Relaxed structures: Ta2W2Se7Te

The amount of Nb in Ta2W2Se7Te was varied, by putting it in place of one Ta atom (next to 6 Se) in cells of 48 and 24 atoms. In each cell the atoms and the lattice relaxed.

Ta2W2Se7Te (Pm), relaxed in rVV10:
{"group": "Pm", "cell": {"a": 5.99, "b": 3.456, "c": 13.215, "beta": 90.1}, "sites": [["Se", "1a", 0.3321, 0, 0.8779], ["Se", "1a", 0.6634, 0, 0.1181], ["Se", "1a", 0.6656, 0, 0.3762], ["Se", "1b", 0.17, 0.5, 0.3719], ["Se", "1b", 0.1701, 0.5, 0.1217], ["Se", "1b", 0.8336, 0.5, 0.6253], ["Se", "1b", 0.8346, 0.5, 0.8876], ["Ta", "1a", 0.6825, 0, 0.7568], ["Ta", "1b", 0.8267, 0.5, 0.247], ["Te", "1a", 0.33, 0, 0.614], ["W", "1a", 0.3397, 0, 0.2472], ["W", "1b", 0.1517, 0.5, 0.7562]]}

Ta2W2Se7Te (Pm), relaxed in HSE06+D3(BJ):
{"group": "Pm", "cell": {"a": 5.792, "b": 3.34, "c": 12.546, "beta": 90.12}, "sites": [["Se", "1a", 0.3324, 0, 0.8817], ["Se", "1a", 0.6628, 0, 0.1135], ["Se", "1a", 0.6657, 0, 0.3823], ["Se", "1b", 0.1696, 0.5, 0.3765], ["Se", "1b", 0.1699, 0.5, 0.1186], ["Se", "1b", 0.8344, 0.5, 0.6191], ["Se", "1b", 0.8349, 0.5, 0.8917], ["Ta", "1a", 0.6835, 0, 0.7558], ["Ta", "1b", 0.8243, 0.5, 0.2477], ["Te", "1a", 0.3299, 0, 0.6092], ["W", "1a", 0.342, 0, 0.2481], ["W", "1b", 0.1507, 0.5, 0.7557]]}

Nb substituting for Ta (next to 6 Se) in Ta2W2Se7Te (Pm), 12.5% Nb, relaxed in r2SCAN+D3(BJ):
48
Lattice="-5.9063 6.8166 -0.0008 -5.9063 -6.8166 -0.0008 -5.9048 0 13.0564" pbc="T T T"
Se -6.884 -5.112 1.482
Se -6.884 -1.704 1.483
Se -6.884 1.704 1.482
Se -6.884 5.113 1.483
Se -3.946 -3.408 1.614
Se -9.853 0 1.613
Se -3.946 0 1.613
Se -3.946 3.408 1.613
Ta -7.776 -3.408 3.175
W -10.917 -1.704 3.183
W -5.01 -1.704 3.184
Ta -7.776 0 3.175
Ta -1.87 0 3.176
W -10.917 1.704 3.183
W -5.01 1.704 3.184
Ta -7.776 3.408 3.175
Se -6.885 -5.112 4.877
Se -6.885 -1.704 4.877
Se -6.885 1.704 4.878
Se -6.885 5.112 4.877
Te -9.859 -3.408 5.023
Te -9.859 0 5.023
Te -3.953 0 5.024
Te -9.859 3.408 5.023
Se -10.801 -5.112 8.202
Se -7.888 -3.405 8.166
Se -10.811 -1.706 8.213
Se -13.794 -0.003 8.165
Se -7.89 -0.002 8.155
Se -10.807 1.704 8.22
Se -7.89 3.41 8.155
Se -10.811 5.114 8.213
W -9.82 -3.415 9.826
Ta -12.837 -1.72 9.83
Ta -6.931 -1.688 9.83
W -15.726 0.007 9.826
W -9.8 -0.006 9.826
Ta -12.844 1.704 9.83
Nb -6.914 1.704 9.829
W -9.8 3.415 9.826
Se -10.806 -1.706 11.449
Se -10.802 1.704 11.443
Se -10.806 5.114 11.449
Se -10.796 -5.112 11.459
Se -13.803 -3.407 11.5
Se -13.802 -0.004 11.49
Se -7.896 -0.001 11.501
Se -13.802 3.412 11.49

Nb substituting for Ta (next to 6 Se) in Ta2W2Se7Te (Pm), 12.5% Nb, relaxed in rVV10:
48
Lattice="-5.995 6.9189 -0.0005 -5.995 -6.9189 -0.0005 -5.9941 0 13.1876" pbc="T T T"
Se -6.991 -5.189 1.481
Se -6.991 -1.73 1.481
Se -6.991 1.73 1.481
Se -6.991 5.189 1.481
Se -4.008 -3.46 1.61
Se -10.003 0 1.609
Se -4.007 0 1.609
Se -4.007 3.459 1.609
Ta -7.9 -3.459 3.207
W -11.08 -1.73 3.214
W -5.085 -1.73 3.215
Ta -7.9 0 3.207
Ta -1.905 0 3.208
W -11.08 1.73 3.215
W -5.086 1.73 3.215
Ta -7.9 3.459 3.207
Se -6.992 -5.189 4.942
Se -6.992 -1.729 4.942
Se -6.992 1.73 4.942
Se -6.992 5.189 4.942
Te -10.01 -3.459 5.092
Te -10.01 0 5.092
Te -4.015 0 5.092
Te -10.01 3.459 5.092
Se -8.002 -3.457 8.231
Se -13.997 -0.002 8.231
Se -8.004 -0.002 8.222
Se -8.004 3.461 8.222
Se -10.964 -5.189 8.269
Se -10.972 -1.732 8.28
Se -10.968 1.73 8.286
Se -10.972 5.192 8.28
W -9.965 -3.468 9.926
Ta -13.025 -1.744 9.929
Ta -7.03 -1.715 9.93
W -15.96 0.009 9.926
W -9.946 -0.006 9.926
Ta -13.03 1.73 9.93
Nb -7.015 1.73 9.929
W -9.946 3.466 9.926
Se -10.958 -5.189 11.593
Se -14.006 -3.458 11.632
Se -10.966 -1.732 11.583
Se -14.005 -0.003 11.624
Se -8.011 -0.001 11.633
Se -10.962 1.73 11.578
Se -14.005 3.462 11.624
Se -10.966 5.192 11.583

Nb substituting for Ta (next to 6 Se) in Ta2W2Se7Te (Pm), 12.5% Nb, relaxed in HSE06+D3(BJ) (doubtful: the cells may differ in a second way, such as a distortion that only some of them made, so their differences needn't come from the stated change):
48
Lattice="-5.792 6.6787 -0.0065 -5.792 -6.6787 -0.0065 -5.7778 0 12.5436" pbc="T T T"
Se -6.748 -5.009 1.358
Se -6.747 -1.674 1.353
Se -6.745 1.67 1.354
Se -6.747 5.013 1.353
Se -3.865 -3.339 1.484
Se -9.657 0 1.477
Se -3.867 0 1.48
Se -3.867 3.34 1.48
Ta -7.63 -3.342 3.058
W -10.704 -1.672 3.053
W -4.913 -1.667 3.06
Ta -7.619 -0.004 3.052
Ta -1.838 0.003 3.065
W -10.706 1.67 3.054
W -4.906 1.67 3.06
Ta -7.619 3.343 3.052
Se -6.748 -5.009 4.772
Se -6.748 -1.671 4.768
Se -6.746 1.67 4.762
Se -6.748 5.01 4.768
Te -9.67 -3.336 4.895
Te -9.667 0 4.888
Te -3.878 -0.003 4.901
Te -9.667 3.339 4.888
Se -7.707 0.03 7.708
Se -7.707 3.31 7.708
Se -10.583 -5.009 7.779
Se -7.733 -3.314 7.773
Se -10.592 -1.65 7.82
Se -13.525 -0.025 7.767
Se -10.594 1.67 7.836
Se -10.592 4.99 7.82
W -9.646 -3.347 9.428
Ta -12.61 -1.762 9.428
Ta -6.818 -1.577 9.434
W -15.438 0.008 9.421
W -9.541 -0.011 9.426
Ta -12.634 1.67 9.429
Nb -6.724 1.67 9.433
W -9.541 3.351 9.426
Se -10.587 -1.651 11.043
Se -10.589 1.67 11.027
Se -10.587 4.99 11.043
Se -10.58 -5.009 11.086
Se -13.512 -3.37 11.145
Se -13.538 -0.027 11.083
Se -13.538 3.367 11.083
Se -7.72 0.03 11.152

Nb substituting for Ta (next to 6 Se) in Ta2W2Se7Te (Pm), 25% Nb, relaxed in r2SCAN+D3(BJ):
24
Lattice="0 -6.8178 0 5.9055 -3.4089 0.0037 0.0076 3.4089 13.0532" pbc="T T T"
Se 4.928 -8.522 1.486
Se 4.928 -5.113 1.482
Se 1.961 -6.819 1.615
Se 1.961 -3.408 1.615
Ta 4.038 -6.815 3.178
W 0.895 -5.113 3.184
Ta 4.038 -3.412 3.178
W 0.891 -1.704 3.185
Se 4.927 -5.113 4.885
Se 4.927 -1.704 4.88
Te 1.952 -3.409 5.024
Te 1.952 0 5.024
Se 3.929 -6.822 8.157
Se 1.012 -5.113 8.223
Se 3.929 -3.405 8.157
Se 1.015 -1.704 8.202
Nb 4.9 -5.113 9.831
W 2.012 -3.394 9.826
Ta 4.875 -1.704 9.831
W 2.012 -0.015 9.826
Se 1.016 1.704 11.437
Se 3.921 -3.405 11.499
Se 1.019 -1.704 11.458
Se 3.921 -0.004 11.499

Nb substituting for Ta (next to 6 Se) in Ta2W2Se7Te (Pm), 25% Nb, relaxed in rVV10:
24
Lattice="0 -6.9203 0 5.9939 -3.4601 0.0047 0.0099 3.4601 13.1867" pbc="T T T"
Se 4.999 -8.65 1.484
Se 5 -5.19 1.483
Se 1.989 -6.921 1.612
Se 1.989 -3.46 1.612
Ta 4.092 -6.92 3.211
W 0.909 -5.19 3.215
Ta 4.092 -3.461 3.211
W 0.908 -1.73 3.216
Se 4.998 -5.19 4.948
Se 4.998 -1.73 4.947
Te 1.98 -3.46 5.093
Te 1.98 0 5.093
Se 3.994 -6.924 8.225
Se 3.994 -3.457 8.225
Se 1.03 -5.19 8.293
Se 1.032 -1.73 8.269
Nb 4.979 -5.19 9.933
W 2.046 -3.442 9.928
Ta 4.952 -1.73 9.933
W 2.046 -0.019 9.928
Se 3.985 -3.457 11.634
Se 1.036 -1.73 11.595
Se 3.985 -0.003 11.634
Se 1.034 1.73 11.572

Nb substituting for Ta (next to 6 Se) in Ta2W2Se7Te (Pm), 25% Nb, relaxed in HSE06+D3(BJ) (doubtful: the cells may differ in a second way, such as a distortion that only some of them made, so their differences needn't come from the stated change):
24
Lattice="0 -6.682 0 5.7874 -3.341 0.0064 0.0138 3.341 12.5437" pbc="T T T"
Se 4.833 -5.011 1.322
Se 4.84 -8.352 1.423
Se 1.919 -6.712 1.477
Se 1.919 -3.311 1.477
Ta 3.941 -6.607 3.064
W 0.961 -5.011 3.057
Ta 3.941 -3.416 3.064
W 0.849 -1.67 3.074
Se 4.842 -1.67 4.712
Se 4.825 -5.011 4.83
Te 1.91 -3.328 4.912
Te 1.91 -0.013 4.912
Se 3.86 -6.681 7.748
Se 3.86 -3.342 7.748
Se 0.992 -5.011 7.839
Se 0.988 -1.67 7.818
Nb 4.799 -5.011 9.444
W 1.999 -3.333 9.436
Ta 4.745 -1.67 9.441
W 1.999 -0.008 9.436
Se 0.995 1.67 11.04
Se 3.848 -3.344 11.13
Se 0.994 -1.67 11.066
Se 3.848 0.003 11.13
